Relaxed structures: W2IrPt

One point defect at a time was put into W2IrPt: Pt-on-W antisite; Pt vacancy; B interstitial. The perfect cell has 36 atoms. Its lattice was held, and the atoms relaxed.

W2IrPt (P4/mmm), relaxed in r2SCAN:
{"group": "P4/mmm", "cell": {"a": 2.736, "c": 8.055}, "sites": [["Ir", "1c", 0.5, 0.5, 0], ["Pt", "1d", 0.5, 0.5, 0.5], ["W", "2g", 0, 0, 0.2435]]}

W2IrPt (P4/mmm), relaxed in PBEsol:
{"group": "P4/mmm", "cell": {"a": 2.727, "c": 8.012}, "sites": [["Ir", "1c", 0.5, 0.5, 0], ["Pt", "1d", 0.5, 0.5, 0.5], ["W", "2g", 0, 0, 0.2439]]}

A neutral Pt-on-W antisite in W2IrPt (P4/mmm), 36-atom cell, relaxed in r2SCAN:
{"group": "P4mm", "cell": {"a": 8.209, "c": 8.055}, "sites": [["Ir", "1b", 0.5, 0.5, 0.0046], ["Ir", "4d", 0.1678, 0.1678, 0.9967], ["Ir", "4f", 0.166, 0.5, 0.0019], ["Pt", "1a", 0, 0, 0.2469], ["Pt", "1b", 0.5, 0.5, 0.4987], ["Pt", "4d", 0.1683, 0.1683, 0.5045], ["Pt", "4f", 0.1657, 0.5, 0.4986], ["W", "1a", 0, 0, 0.7573], ["W", "4d", 0.3326, 0.3326, 0.7556], ["W", "4d", 0.3332, 0.3332, 0.2436], ["W", "4e", 0, 0.3348, 0.7562], ["W", "4e", 0, 0.3363, 0.241]]}

A neutral Pt-on-W antisite in W2IrPt (P4/mmm), 36-atom cell, relaxed in PBEsol:
{"group": "P4mm", "cell": {"a": 8.181, "c": 8.012}, "sites": [["Ir", "1b", 0.5, 0.5, 0.0041], ["Ir", "4d", 0.1678, 0.1678, 0.9971], ["Ir", "4f", 0.166, 0.5, 0.0018], ["Pt", "1a", 0, 0, 0.2467], ["Pt", "1b", 0.5, 0.5, 0.499], ["Pt", "4d", 0.1684, 0.1684, 0.5043], ["Pt", "4f", 0.1657, 0.5, 0.4985], ["W", "1a", 0, 0, 0.7568], ["W", "4d", 0.3326, 0.3326, 0.7553], ["W", "4d", 0.3332, 0.3332, 0.244], ["W", "4e", 0, 0.3347, 0.7558], ["W", "4e", 0, 0.3356, 0.2416]]}

A neutral Pt vacancy in W2IrPt (P4/mmm), 36-atom cell, relaxed in r2SCAN:
{"group": "P4/mmm", "cell": {"a": 8.209, "c": 8.055}, "sites": [["Ir", "1a", 0, 0, 0], ["Ir", "4j", 0.3323, 0.3323, 0], ["Ir", "4l", 0, 0.3331, 0], ["Pt", "4k", 0.3314, 0.3314, 0.5], ["Pt", "4m", 0, 0.3296, 0.5], ["W", "2h", 0.5, 0.5, 0.2429], ["W", "8r", 0.1641, 0.1641, 0.2487], ["W", "8t", 0.1655, 0.5, 0.2429]]}

A neutral Pt vacancy in W2IrPt (P4/mmm), 36-atom cell, relaxed in PBEsol:
{"group": "P4/mmm", "cell": {"a": 8.181, "c": 8.012}, "sites": [["Ir", "1a", 0, 0, 0], ["Ir", "4j", 0.3322, 0.3322, 0], ["Ir", "4l", 0, 0.3331, 0], ["Pt", "4k", 0.3317, 0.3317, 0.5], ["Pt", "4m", 0, 0.3301, 0.5], ["W", "2h", 0.5, 0.5, 0.2432], ["W", "8r", 0.1642, 0.1642, 0.2491], ["W", "8t", 0.1656, 0.5, 0.2434]]}

A neutral B interstitial in W2IrPt (P4/mmm), 36-atom cell, relaxed in r2SCAN:
{"group": "P4mm", "cell": {"a": 8.209, "c": 8.055}, "sites": [["B", "1a", 0, 0, 0.2517], ["Ir", "1a", 0, 0, 0.9849], ["Ir", "4d", 0.334, 0.334, 0.9955], ["Ir", "4e", 0, 0.3343, 0.9979], ["Pt", "1a", 0, 0, 0.5181], ["Pt", "4d", 0.3333, 0.3333, 0.5007], ["Pt", "4e", 0, 0.3344, 0.5031], ["W", "1b", 0.5, 0.5, 0.2436], ["W", "1b", 0.5, 0.5, 0.7547], ["W", "4d", 0.1672, 0.1672, 0.7579], ["W", "4d", 0.1799, 0.1799, 0.2411], ["W", "4f", 0.1651, 0.5, 0.2464], ["W", "4f", 0.1669, 0.5, 0.7567]]}

A neutral B interstitial in W2IrPt (P4/mmm), 36-atom cell, relaxed in PBEsol:
{"group": "P4mm", "cell": {"a": 8.181, "c": 8.012}, "sites": [["B", "1a", 0, 0, 0.2518], ["Ir", "1a", 0, 0, 0.9857], ["Ir", "4d", 0.3341, 0.3341, 0.9962], ["Ir", "4e", 0, 0.3344, 0.9979], ["Pt", "1a", 0, 0, 0.5175], ["Pt", "4d", 0.3334, 0.3334, 0.5006], ["Pt", "4e", 0, 0.3345, 0.5028], ["W", "1b", 0.5, 0.5, 0.2438], ["W", "1b", 0.5, 0.5, 0.7545], ["W", "4d", 0.1672, 0.1672, 0.7574], ["W", "4d", 0.1799, 0.1799, 0.2418], ["W", "4f", 0.1652, 0.5, 0.2465], ["W", "4f", 0.1669, 0.5, 0.756]]}
